Computed properties of Al6GaInN8 (R-3m)

This crystal was built from Y6ScInN8 (R-3m; itself made from Y3ScN4 by substitution) by replacing Y by Al, then replacing Sc by Ga.

Method
We optimised the atoms and lattice with plane-wave PBE in VASP, keeping the symmetry. For comparison we relaxed it with the machine-learned potential SevenNet-l3i5.

Computing times, on virtual CPUs of a shared server
Method | k-points | One run
PBE (VASP) | 12×12×12 | 3.1 min on 12 CPUs
SevenNet-l3i5 | n/a | 1.3 s on 1 CPU
One run is the wall time to compute the 16-atom cell from scratch, at fixed geometry with those k-points, plus any analysis of its bands, orbitals and charges, which differs between methods.

Properties
Property | PBE | SevenNet-l3i5
Band gap (eV) | 2.70 | n/a
Formation energy (eV/atom) | −0.813 | −0.841
Volume per atom (Å³) | 9.16 | 9.12
Bulk modulus (GPa) | n/a | 256
Harmonic-mean electron mass (m_e) | 0.419 | n/a

In PBE the gap is indirect; the valence edge is mainly N p; the conduction edge is mainly In s, Al s and Ga s.

Stability
At 0 K, SevenNet-l3i5 finds no imaginary vibration in a supercell of 64 atoms.

Structure
Trigonal, R-3m (No. 166, hexagonal axes), with a = 2.952 Å, c = 58.258 Å
N 6c (0, 0, 0.1883), 6c (0, 0, 0.0650), 6c (0, 0, 0.3076), 6c (0, 0, 0.4385)
Ga 3b (0, 0, 1/2)
Al 6c (0, 0, 0.1253), 6c (0, 0, 0.2482), 6c (0, 0, 0.3782)
In 3a (0, 0, 0)

Al has 6 N at 2.04 to 2.07 Å; In has 6 N at 2.27 Å; Ga has 6 N at 2.12 Å.